Relaxed structures: Hf3Zr3GeSi2

In Hf3Zr3GeSi2, a fraction x of the Hf atoms was replaced by Nb. Every composition used one cell of 9 atoms with 3 of these sites, and the atoms and the lattice relaxed.

Hf2NbZr3GeSi2 (Amm2), relaxed in PBEsol:
{"group": "Amm2", "cell": {"a": 3.679, "b": 12.592, "c": 7.249}, "sites": [["Ge", "2a", 0, 0, 0.0009], ["Hf", "4d", 0, 0.2044, 0.7974], ["Nb", "2a", 0, 0, 0.4091], ["Si", "4e", 0.5, 0.1655, 0.4984], ["Zr", "2b", 0.5, 0, 0.7346], ["Zr", "4e", 0.5, 0.1301, 0.1319]]}

Hf2NbZr3GeSi2 (Amm2), relaxed in HSE06:
{"group": "Amm2", "cell": {"a": 3.716, "b": 12.687, "c": 7.267}, "sites": [["Ge", "2a", 0, 0, 0.0002], ["Hf", "4d", 0, 0.2048, 0.7977], ["Nb", "2a", 0, 0, 0.4101], ["Si", "4e", 0.5, 0.1659, 0.4985], ["Zr", "2b", 0.5, 0, 0.734], ["Zr", "4e", 0.5, 0.1287, 0.1316]]}

HfNb2Zr3GeSi2 (Amm2), relaxed in PBEsol:
{"group": "Amm2", "cell": {"a": 3.656, "b": 12.484, "c": 7.195}, "sites": [["Ge", "2a", 0, 0, 0.0024], ["Hf", "2a", 0, 0, 0.5903], ["Nb", "4d", 0, 0.2062, 0.2058], ["Si", "4e", 0.5, 0.1679, 0.4982], ["Zr", "2b", 0.5, 0, 0.2624], ["Zr", "4e", 0.5, 0.1325, 0.8685]]}

HfNb2Zr3GeSi2 (Amm2), relaxed in HSE06:
{"group": "Amm2", "cell": {"a": 3.7, "b": 12.483, "c": 7.235}, "sites": [["Ge", "2a", 0, 0, 0.9991], ["Hf", "2a", 0, 0, 0.4093], ["Nb", "4d", 0, 0.2059, 0.7934], ["Si", "4e", 0.5, 0.1673, 0.5013], ["Zr", "2b", 0.5, 0, 0.7409], ["Zr", "4e", 0.5, 0.1327, 0.1306]]}

Nb3Zr3GeSi2 (P-62m), relaxed in PBEsol:
{"group": "P-62m", "cell": {"a": 7.206, "c": 3.581}, "sites": [["Ge", "1a", 0, 0, 0], ["Nb", "3f", 0, 0.5824, 0], ["Si", "2d", "1/3", "2/3", 0.5], ["Zr", "3g", 0, 0.2658, 0.5]]}

Nb3Zr3GeSi2 (P-62m), relaxed in HSE06:
{"group": "P-62m", "cell": {"a": 7.181, "c": 3.66}, "sites": [["Ge", "1a", 0, 0, 0], ["Nb", "3f", 0, 0.5825, 0], ["Si", "2d", "1/3", "2/3", 0.5], ["Zr", "3g", 0, 0.2633, 0.5]]}
